C4Se6 (P21/c)

C4Se6 was derived from C4S6 (P21/c) by replacing S by Se.

We optimised the atoms and lattice with plane-wave rVV10 in our DFT code, keeping the symmetry. We then ran the hybrid HSE06+D3(BJ) (VASP), r2SCAN+D3(BJ) (GPAW) and MGGAC (VASP) on the result.

Computing times, on virtual CPUs of a shared AMD EPYC server
Method | k-points | One run
rVV10 (our DFT code) | 4×4×2 | 36 s on 2 CPUs
r2SCAN+D3(BJ) (GPAW) | 4×4×2 | not given
MGGAC (VASP) | 4×4×2 | not given
CAM-B3LYP (VASP) | 2×2×1 | not given
HSE06+D3(BJ) (VASP) | 3×3×2 | not given
One run is the wall time to compute the 20-atom cell from scratch, at fixed geometry with those k-points, plus any analysis of its bands, orbitals and charges, which differs between methods. Semilocal runs correct the energies, forces and stresses of HSE06+D3(BJ) (VASP) for a coarse k-mesh, and a single run's time leaves them out.

The formation energy's elemental references include diamond-cubic C. MGGAC is a meta-GGA whose exchange comes from a model hole and depends on the kinetic energy density alone. The HSE06+D3(BJ) k-mesh is coarse, which can put its gap about 0.05 eV off.

Monoclinic, P21/c (No. 14), with a = 6.352 Å, b = 6.711 Å, c = 10.797 Å, β = 104.8°
C 4e (0.930, 0.489, 0.0376), 4e (0.219, 0.173, 0.1066)
Se 4e (0.032, 0.769, 0.3465), 4e (0.617, 0.466, 0.3101), 4e (0.297, 0.182, 0.4737)

Property | Method and value
Band gap (eV) | rVV10 gives 1.06, HSE06+D3(BJ) gives 1.82, r2SCAN+D3(BJ) gives 1.30, MGGAC gives 1.54
Formation energy (eV/atom) | rVV10 gives 0.564
Volume per atom (Å³) | rVV10 gives 22.25
Bulk modulus (GPa) | rVV10 gives 16
Harmonic-mean hole mass (m_e) | rVV10 gives 1.35, HSE06+D3(BJ) gives 1.38, r2SCAN+D3(BJ) gives 1.42, MGGAC gives 1.55
Shear modulus (GPa) | rVV10 gives 5
Highest TO phonon at Γ (cm⁻¹) | rVV10 gives 1409

In rVV10 the gap is direct; the valence edge is mainly Se p; the conduction edge is mainly Se p and C p. CAM-B3LYP typically makes a semiconductor's gap 2.5 eV too wide. The hybrid CAM-B3LYP in the program VASP disagrees on the band gap, giving 4.46 eV. The machine-learned potential MACE-MPA-0+D3(BJ) has no result, as it relaxes the crystal to another structure.

At 0 K, rVV10 finds no imaginary vibration at the zone centre. In rVV10 it is unstable against its elements.